Computed properties of Sc2ZrZn3 (P4/mmm)

This crystal was derived from Sc2ZrPd3 (P4/mmm) by replacing Pd by Zn.

How was it computed?
The geometry is from r2SCAN (500 eV cutoff) under symmetry constraints. Values from PBEsol follow a separate relaxation.

Computing times, on virtual CPUs of a shared AMD EPYC server
Method | k-points | One run
r2SCAN | 11×11×4 | 37 s on 1 CPU
PBEsol | 11×11×4 | 18 s on 1 CPU
r2SCAN+SOC | 11×11×4 | 82 s on 1 CPU
HSE06 | 9×9×3 | 30 s on 4 CPUs
HSEsol | 9×9×3 | 29 s on 4 CPUs
One run is the wall time to compute the 6-atom cell from scratch, at fixed geometry with those k-points, plus any analysis of its bands, orbitals and charges, which differs between methods.

The plasma energy is the unscreened one, from the bands' slopes on the Fermi surface, which was sampled on a fine grid of its own, and not on the k-mesh. It is not the plasmon's energy, which is shifted by transitions between bands. Among metals that have been measured, Drude fits to optical data mostly come within 10% of such values for simple and noble metals. They are up to about 40% lower for transition metals and their compounds, and lower still for strongly correlated ones. The mean over directions is a root mean square. The product ρλ of resistivity and mean free path follows from the Fermi surface alone, which was sampled on a fine grid of its own, and not on the k-mesh. It assumes one mean free path λ for all electrons, and gives neither ρ nor λ by itself. The smaller it is, the less resistivity a thin film's or wire's surfaces add. As a guide to real films it is rough: among metals that have been measured, fits to resistivity against thickness match it for some, and are larger for most, at times tenfold. The mean over directions is a harmonic one, and can be far from the value in any one direction: here the values in the basal plane and along c differ by a factor of up to 1.6.

What does the calculation predict?
Method | Formation energy (eV/atom) | Volume per atom (Å³) | Drude plasma energy (mean over directions), in eV | Resistivity times mean free path, ρλ (mean over directions), in 10⁻¹⁶ Ω m²
r2SCAN | −0.383 | 18.41 | 3.13 | 17.72
PBEsol | −0.350 | 17.91 | 3.13 | 15.74

It has no band gap in r2SCAN, and the states at the Fermi level are mainly Sc d and Zr d. It has none in HSE06 or HSEsol either.

What is known of its stability?
At 0 K, PBEsol finds no imaginary vibration in a supercell of 192 atoms.

Where are the atoms?
data_Sc2ZrZn3
_symmetry_space_group_name_H-M 'P4/mmm'
_symmetry_Int_Tables_number 123
_cell_length_a 3.319
_cell_length_b 3.319
_cell_length_c 10.026
_cell_angle_alpha 90
_cell_angle_beta 90
_cell_angle_gamma 90
loop_
_atom_site_label
_atom_site_fract_x
_atom_site_fract_y
_atom_site_fract_z
Sc1 0 0 0.3327
Zr1 0 0 0
Zn1 0.5 0.5 0.5
Zn2 0.5 0.5 0.1686